Relaxed structures: Ti3Al

Superlattices of Ti3Al and Ti3Hf were built with (0001) interfaces. Each has n planes of Al and then n of Hf, and n was varied. Each stands free: its atoms and lattice relaxed, so the two kinds of layer share one in-plane lattice. The two pure crystals are given unstrained, in the same structure.

Ti3Al (P63/mmc), relaxed in r2SCAN (VASP):
{"group": "P6_3/mmc", "cell": {"a": 5.749, "c": 4.63}, "sites": [["Al", "2c", "1/3", "2/3", 0.25], ["Ti", "6h", 0.1701, 0.3403, 0.75]]}

Ti6HfAl (P-6m2), 1 + 1 superlattice, relaxed in PBEsol (VASP):
{"group": "P-6m2", "cell": {"a": 5.835, "c": 4.642}, "sites": [["Al", "1d", "1/3", "2/3", 0.5], ["Hf", "1a", 0, 0, 0], ["Ti", "3j", 0.003, 0.5015, 0], ["Ti", "3k", 0.3375, 0.1688, 0.5]]}

Ti6HfAl (P-3m1), 2 + 2 superlattice, relaxed in PBEsol (VASP):
{"group": "P-3m1", "cell": {"a": 5.816, "c": 9.314}, "sites": [["Al", "2d", "1/3", "2/3", 0.6221], ["Hf", "2d", "1/3", "2/3", 0.1139], ["Ti", "6i", 0.1623, 0.3246, 0.8671], ["Ti", "6i", 0.1696, 0.3392, 0.3774]]}

Ti3Hf (P63/mmc), relaxed in r2SCAN (VASP):
{"group": "P6_3/mmc", "cell": {"a": 6.025, "c": 4.723}, "sites": [["Hf", "2c", "1/3", "2/3", 0.25], ["Ti", "6h", 0.1616, 0.3231, 0.75]]}

Ti3Hf (P63/mmc), relaxed in PBEsol (VASP):
{"group": "P6_3/mmc", "cell": {"a": 5.95, "c": 4.668}, "sites": [["Hf", "2c", "1/3", "2/3", 0.25], ["Ti", "6h", 0.1614, 0.3228, 0.75]]}
